Relaxed structures: Ga2AlAs3

In Ga2AlAs3, one Ga atom in 8 (site 1 of 2) was replaced by Si, Fe or Pb. All runs used one cell of 24 atoms, in which the atoms and the lattice relaxed.

Si substituting for Ga (site 1 of 2) in Ga2AlAs3 (P3m1), 1 in 8, spin-polarized, relaxed in r2SCAN (VASP):
{"group": "P3m1", "cell": {"a": 8.051, "c": 9.775}, "sites": [["Al", "1c", "2/3", "1/3", 0.337], ["Al", "3d", 0.1651, 0.3302, 0.3337], ["As", "1a", 0, 0, 0.7572], ["As", "1b", "1/3", "2/3", 0.409], ["As", "1c", "2/3", "1/3", 0.0854], ["As", "3d", 0.0014, 0.5007, 0.7485], ["As", "3d", 0.164, 0.328, 0.0805], ["As", "3d", 0.3322, 0.1661, 0.4178], ["Ga", "1b", "1/3", "2/3", 0.6624], ["Ga", "3d", 0.3347, 0.1673, 0.6703], ["Ga", "3d", 0.502, 0.004, 0.9982], ["Si", "1a", 0, 0, 0.002]]}

Si substituting for Ga (site 1 of 2) in Ga2AlAs3 (P3m1), 1 in 8, spin-polarized, relaxed in PBE (VASP):
{"group": "P3m1", "cell": {"a": 8.156, "c": 9.917}, "sites": [["Al", "1c", "2/3", "1/3", 0.3371], ["Al", "3d", 0.1649, 0.3298, 0.3333], ["As", "1a", 0, 0, 0.7579], ["As", "1b", "1/3", "2/3", 0.4084], ["As", "1c", "2/3", "1/3", 0.0863], ["As", "3d", 0.0015, 0.5008, 0.7485], ["As", "3d", 0.1639, 0.3277, 0.0812], ["As", "3d", 0.3321, 0.1661, 0.4174], ["Ga", "1b", "1/3", "2/3", 0.6622], ["Ga", "3d", 0.3348, 0.1674, 0.67], ["Ga", "3d", 0.5019, 0.0038, 0.9981], ["Si", "1a", 0, 0, 0.0022]]}

Fe substituting for Ga (site 1 of 2) in Ga2AlAs3 (P3m1), 1 in 8, spin-polarized, relaxed in r2SCAN (VASP):
{"group": "P3m1", "cell": {"a": 8.026, "c": 9.801}, "sites": [["Al", "1c", "2/3", "1/3", 0.3343], ["Al", "3d", 0.1668, 0.3335, 0.3333], ["As", "1a", 0, 0, 0.7525], ["As", "1b", "1/3", "2/3", 0.4161], ["As", "1c", "2/3", "1/3", 0.0835], ["As", "3d", 0, 0.5, 0.7501], ["As", "3d", 0.1651, 0.3303, 0.0826], ["As", "3d", 0.3331, 0.1666, 0.4158], ["Fe", "1a", 0, 0, 0.9998], ["Ga", "1b", "1/3", "2/3", 0.6671], ["Ga", "3d", 0.0008, 0.5004, 0.0003], ["Ga", "3d", 0.333, 0.1665, 0.6668]]}

Fe substituting for Ga (site 1 of 2) in Ga2AlAs3 (P3m1), 1 in 8, spin-polarized, relaxed in PBE (VASP) (doubtful):
{"group": "P3m1", "cell": {"a": 8.081, "c": 9.955}, "sites": [["Al", "1c", "2/3", "1/3", 0.3338], ["Al", "3d", 0.1666, 0.3333, 0.3327], ["As", "1a", 0, 0, 0.7585], ["As", "1b", "1/3", "2/3", 0.4157], ["As", "1c", "2/3", "1/3", 0.0843], ["As", "3d", 0.1607, 0.3214, 0.0831], ["As", "3d", 0.3332, 0.1666, 0.4159], ["As", "3d", 0.5001, 0.0002, 0.7503], ["Fe", "1a", 0, 0, 0.9977], ["Ga", "1b", "1/3", "2/3", 0.6663], ["Ga", "3d", 0.0011, 0.5006, 0.9998], ["Ga", "3d", 0.3311, 0.1655, 0.6661]]}

Pb substituting for Ga (site 1 of 2) in Ga2AlAs3 (P3m1), 1 in 8, relaxed in r2SCAN (VASP):
{"group": "P3m1", "cell": {"a": 8.134, "c": 9.931}, "sites": [["Al", "1c", "2/3", "1/3", 0.3296], ["Al", "3d", 0.1691, 0.3383, 0.3398], ["As", "1a", 0, 0, 0.7243], ["As", "1b", "1/3", "2/3", 0.4269], ["As", "1c", "2/3", "1/3", 0.0819], ["As", "3d", 0.1815, 0.363, 0.0929], ["As", "3d", 0.3358, 0.1679, 0.4118], ["As", "3d", 0.5004, 0.0008, 0.7499], ["Ga", "1b", "1/3", "2/3", 0.6738], ["Ga", "3d", 0.3382, 0.1691, 0.6619], ["Ga", "3d", 0.5013, 0.0026, 0.9981], ["Pb", "1a", 0, 0, 0.0007]]}

Pb substituting for Ga (site 1 of 2) in Ga2AlAs3 (P3m1), 1 in 8, relaxed in PBE (VASP):
{"group": "P3m1", "cell": {"a": 8.241, "c": 10.051}, "sites": [["Al", "1c", "2/3", "1/3", 0.3302], ["Al", "3d", 0.169, 0.3381, 0.3396], ["As", "1a", 0, 0, 0.726], ["As", "1b", "1/3", "2/3", 0.4256], ["As", "1c", "2/3", "1/3", 0.083], ["As", "3d", 0.1814, 0.3627, 0.093], ["As", "3d", 0.3355, 0.1677, 0.4115], ["As", "3d", 0.5003, 0.0006, 0.7495], ["Ga", "1b", "1/3", "2/3", 0.6731], ["Ga", "3d", 0.338, 0.169, 0.6619], ["Ga", "3d", 0.5016, 0.0033, 0.9979], ["Pb", "1a", 0, 0, 0.0019]]}
